CdCeCu2 (P63/mmc)

CdCeCu2 was built from MgCeCu2 (P63/mmc) by replacing Mg by Cd.

How was it computed?
PBEsol: plane-wave DFT (VASP), gave the structure
MACE-MPA-0: machine-learned potential, relaxed for itself
r2SCAN: meta-GGA DFT (VASP), relaxed for itself
MS1: meta-GGA DFT (VASP), at the PBEsol geometry

Computing times, on virtual CPUs of a shared Intel Xeon server
Method | k-points | One run
PBEsol (VASP) | 10×10×5 | 6.2 min on 8 CPUs
r2SCAN (VASP) | 10×10×5 | 6 min on 16 CPUs
MS1 (VASP) | 10×10×5 | 2.3 h on 2 CPUs
MACE-MPA-0 | n/a | under 1 s on 1 CPU
One run is the wall time to compute the 8-atom cell from scratch, at fixed geometry with those k-points, plus any analysis of its bands, orbitals and charges, which differs between methods.

MS1 is a meta-GGA “made simple”, with one fitted parameter. The density of states is a broadened average over interpolated bands, and can be 20% or more from the value at the Fermi level itself. The spins were started parallel, and another order may lie lower. A review of the runs doubts the density of states, as the average over energy may be far from the value at the Fermi level itself, and can even change the other way.

What does the calculation predict?
Property | Method and value
Formation energy (eV/atom) | PBEsol gives −0.096, MACE-MPA-0 gives −0.143
Spin moment per atom (μB) | PBEsol gives 0.03, r2SCAN gives 0.29, MS1 gives 0.28
Volume per atom (Å³) | PBEsol gives 18.61, MACE-MPA-0 gives 20.03
Bulk modulus (GPa) | MACE-MPA-0 gives 62
Density of states at E_F (states/eV per atom) | PBEsol gives 1.87, r2SCAN gives 1.33, MS1 gives 1.28

It has no band gap in PBEsol, and the states at the Fermi level are mainly Ce f.

What is known of its stability?
At 0 K, MACE-MPA-0 finds no imaginary vibration in a supercell of 64 atoms.

Where are the atoms?
The crystal is hexagonal, P63/mmc (No. 194), with a = 4.546 Å, c = 8.315 Å. Its sites are Cd 2a (0, 0, 0); Cu 4f (2/3, 1/3, 0.093); Ce 2c (1/3, 2/3, 1/4).